Relaxed structures: In2SeS

Sheets with different numbers of layers were taken from layered In2SeS, stacked as in the bulk. Each sheet stands free in vacuum, and its atoms and in-plane lattice relaxed.

In2SeS (P21/m), relaxed in PBE+D3(BJ) (GPAW):
{"group": "P2_1/m", "cell": {"a": 4.404, "b": 4.045, "c": 10.968, "beta": 91.11}, "sites": [["In", "2e", 0.1069, 0.25, 0.1303], ["In", "2e", 0.3741, 0.25, 0.362], ["S", "2e", 0.2562, 0.25, 0.9069], ["Se", "2e", 0.2284, 0.25, 0.5986]]}

A sheet of In2SeS (P21/m), 1 layer, relaxed in PBE+D3(BJ) (GPAW):
8
Lattice="3.966 0 0 0 11.0267 0 0 0 16.0503" pbc="T T F"
Se 0.991 5.863 6.303
S 2.974 0.36 6.461
In 0.991 1.393 7.68
In 2.974 6.946 7.699
In 0.991 4.08 8.352
In 2.974 9.634 8.37
S 0.991 10.666 9.589
Se 2.974 5.164 9.748

A sheet of In2SeS (P21/m), 2 layers, relaxed in PBE+D3(BJ) (GPAW):
16
Lattice="3.9794 0 0 0 11.3103 0 0 0 20.1697" pbc="T T F"
Se 0.995 5.984 6.12
S 2.985 0.306 6.35
In 2.985 7.069 7.532
In 0.995 1.34 7.579
In 0.995 4.076 8.029
In 2.985 9.78 8.154
Se 2.985 5.151 9.434
S 0.995 10.812 9.393
Se 0.995 7.672 10.736
S 2.985 2.011 10.776
In 0.995 3.044 12.016
In 2.985 8.747 12.141
In 2.985 0.173 12.591
In 0.995 5.755 12.638
S 0.995 1.208 13.82
Se 2.985 6.839 14.05
